Tetragonal BaSrO20 from first principles

BaSrO20 was modelled from BaO10 (P4/mcc) by replacing 50% of the Ba by Sr in an ordered pattern.

Structure relaxed by PBE+D3(BJ) in the program VASP.

Computing times, on virtual CPUs of a shared server
Method | k-points | One run
PBE+D3(BJ) (VASP) | 6×6×4 | 3.7 min on 8 CPUs
One run is the wall time to compute the 22-atom cell from scratch, at fixed geometry with those k-points, plus any analysis of its bands, orbitals and charges, which differs between methods.

The density of states is a broadened average over interpolated bands, and can be 20% or more from the value at the Fermi level itself.

data_BaSrO20
_symmetry_space_group_name_H-M 'P422'
_symmetry_Int_Tables_number 89
_cell_length_a 5.729
_cell_length_b 5.729
_cell_length_c 9.111
_cell_angle_alpha 90
_cell_angle_beta 90
_cell_angle_gamma 90
loop_
_atom_site_label
_atom_site_fract_x
_atom_site_fract_y
_atom_site_fract_z
O1 0.5 0.5 0.0676
O2 0.5 0.5 0.4315
O3 0.1169 0.3546 0.167
O4 0.1147 0.3572 0.3072
Sr1 0 0 0
Ba1 0 0 0.5

Method | Formation energy (eV/atom) | Volume per atom (Å³) | Density of states within 0.4 eV of E_F (states/eV per atom)
PBE+D3(BJ) | −0.461 | 13.59 | 0.59

It has no band gap in PBE+D3(BJ), and the states at the Fermi level are mainly O p.